Relaxed structures: In5NAs4

Shear strain was applied to In5NAs4 between [0001] and [1-100]. The strain is the decrease of the right angle between them, in hundredths of a radian. Indices refer to the conventional cell of the ordered crystal (R3m). Only the atoms relaxed in the strained cells.

In5NAs4 (R3m), +2.25% shear strain between [0001] and [1-100], relaxed in r2SCAN:
{"group": "Cm", "cell": {"a": 7.227, "b": 4.172, "c": 17.205, "beta": 96.76}, "sites": [["As", "2a", 0.2044, 0, 0.6165], ["As", "2a", 0.3011, 0.5, 0.4063], ["As", "2a", 0.3976, 0, 0.1956], ["As", "2a", 0.492, 0.5, 0.985], ["In", "2a", 0.0475, 0, 0.1383], ["In", "2a", 0.1413, 0.5, 0.927], ["In", "2a", 0.258, 0, 0.7711], ["In", "2a", 0.3546, 0.5, 0.5604], ["In", "2a", 0.4511, 0, 0.3494], ["N", "2a", 0.1023, 0.5, 0.8003]]}

In5NAs4 (R3m), +2.25% shear strain between [0001] and [1-100], relaxed in PBE:
{"group": "Cm", "cell": {"a": 7.317, "b": 4.224, "c": 17.43, "beta": 96.75}, "sites": [["As", "2a", 0.2043, 0, 0.6162], ["As", "2a", 0.3009, 0.5, 0.4062], ["As", "2a", 0.3977, 0, 0.1956], ["As", "2a", 0.4923, 0.5, 0.9852], ["In", "2a", 0.0475, 0, 0.1382], ["In", "2a", 0.1415, 0.5, 0.9266], ["In", "2a", 0.2577, 0, 0.7714], ["In", "2a", 0.3545, 0.5, 0.5604], ["In", "2a", 0.4509, 0, 0.3494], ["N", "2a", 0.1027, 0.5, 0.8007]]}

In5NAs4 (R3m), +4.5% shear strain between [0001] and [1-100], relaxed in r2SCAN:
{"group": "Cm", "cell": {"a": 7.228, "b": 4.172, "c": 17.154, "beta": 95.49}, "sites": [["As", "2a", 0.203, 0, 0.6165], ["As", "2a", 0.3001, 0.5, 0.4063], ["As", "2a", 0.3969, 0, 0.1956], ["As", "2a", 0.4892, 0.5, 0.9851], ["In", "2a", 0.0491, 0, 0.1382], ["In", "2a", 0.1406, 0.5, 0.927], ["In", "2a", 0.2585, 0, 0.7711], ["In", "2a", 0.3554, 0.5, 0.5604], ["In", "2a", 0.4523, 0, 0.3494], ["N", "2a", 0.105, 0.5, 0.8003]]}

In5NAs4 (R3m), +4.5% shear strain between [0001] and [1-100], relaxed in PBE:
{"group": "Cm", "cell": {"a": 7.318, "b": 4.224, "c": 17.378, "beta": 95.48}, "sites": [["As", "2a", 0.2028, 0, 0.6162], ["As", "2a", 0.2998, 0.5, 0.4062], ["As", "2a", 0.397, 0, 0.1956], ["As", "2a", 0.4899, 0.5, 0.9853], ["In", "2a", 0.0491, 0, 0.1382], ["In", "2a", 0.141, 0.5, 0.9267], ["In", "2a", 0.2579, 0, 0.7713], ["In", "2a", 0.3551, 0.5, 0.5603], ["In", "2a", 0.4519, 0, 0.3494], ["N", "2a", 0.1055, 0.5, 0.8007]]}

In5NAs4 (R3m), +6.75% shear strain between [0001] and [1-100], relaxed in r2SCAN:
{"group": "Cm", "cell": {"a": 7.23, "b": 4.172, "c": 17.106, "beta": 94.22}, "sites": [["As", "2a", 0.2011, 0, 0.6165], ["As", "2a", 0.2989, 0.5, 0.4063], ["As", "2a", 0.3964, 0, 0.1956], ["As", "2a", 0.4869, 0.5, 0.9853], ["In", "2a", 0.0508, 0, 0.1382], ["In", "2a", 0.1403, 0.5, 0.9271], ["In", "2a", 0.2585, 0, 0.771], ["In", "2a", 0.3556, 0.5, 0.5603], ["In", "2a", 0.4533, 0, 0.3493], ["N", "2a", 0.1081, 0.5, 0.8004]]}

In5NAs4 (R3m), +6.75% shear strain between [0001] and [1-100], relaxed in PBE:
{"group": "Cm", "cell": {"a": 7.32, "b": 4.224, "c": 17.329, "beta": 94.21}, "sites": [["As", "2a", 0.2009, 0, 0.6162], ["As", "2a", 0.2985, 0.5, 0.4062], ["As", "2a", 0.3965, 0, 0.1956], ["As", "2a", 0.4879, 0.5, 0.9854], ["In", "2a", 0.0509, 0, 0.1381], ["In", "2a", 0.1409, 0.5, 0.9268], ["In", "2a", 0.2573, 0, 0.7713], ["In", "2a", 0.3553, 0.5, 0.5603], ["In", "2a", 0.4529, 0, 0.3493], ["N", "2a", 0.1091, 0.5, 0.8008]]}
